HfNb3Mo2Ge4 (Amm2)

This crystal was modelled from Hf2MoGe2 (P4/mbm) by replacing 75% of the Hf by Zr in an ordered pattern, then replacing Zr by Nb.

VASP relaxed the cell in r2SCAN, with PBE PAW potentials (Ge_d, Nb_sv, Mo_sv, Hf_pv), a 500 eV cutoff, Gaussian smearing of 0.1 eV. That geometry also served for LDA (VASP). A copy was also relaxed with PBEsol (GPAW) and the machine-learned potential PET-OMat-S.

Computing times, on virtual CPUs of a shared Intel Xeon server
Method | k-points | One run
r2SCAN (VASP) | 5×5×9 | not given
r2SCAN (GPAW) | 5×5×9 | 1.8 min on 8 CPUs
PBEsol (GPAW) | 5×5×9 | 2.7 min on 2 CPUs
LDA (VASP) | 5×5×9 | not given
OFR2 (VASP) | 5×5×9 | not given
r2SCAN+rVV10 (VASP) | 5×5×9 | not given
PET-OMat-S | n/a | under 1 s on 1 CPU
One run is the wall time to compute the 10-atom cell from scratch, at fixed geometry with those k-points, plus any analysis of its bands, orbitals and charges, which differs between methods.

The density of states is a broadened average over interpolated bands, and can be 20% or more from the value at the Fermi level itself.

The crystal is orthorhombic (Amm2). Its primitive cell in POSCAR format:
HfNb3Mo2Ge4
1.0
6.7219 -0.043 0
-0.043 6.7219 0
0 0 3.649
Ge Mo Nb Hf
4 2 3 1
Direct
0.3664 0.861 0.5
0.639 0.1336 0.5
0.1315 0.3685 0.5
0.8648 0.6352 0.5
0.0014 0.9994 0.5
0.5006 0.4986 0.5
0.1637 0.6676 0
0.8324 0.3363 0
0.6695 0.8305 0
0.3307 0.1693 0

Property | Method and value
Formation energy (eV/atom) | r2SCAN gives −0.416, PBEsol gives −0.438, PET-OMat-S gives −0.364
Volume per atom (Å³) | r2SCAN gives 16.49, PBEsol gives 16.21, PET-OMat-S gives 16.78
Bulk modulus (GPa) | PET-OMat-S gives 173
Density of states at E_F (states/eV per atom) | r2SCAN gives 0.52, PBEsol gives 0.59, LDA gives 0.60

It has no band gap in r2SCAN, and the states at the Fermi level are mainly Nb d and Mo d.

At 0 K, PET-OMat-S finds no imaginary vibration in a supercell of 80 atoms.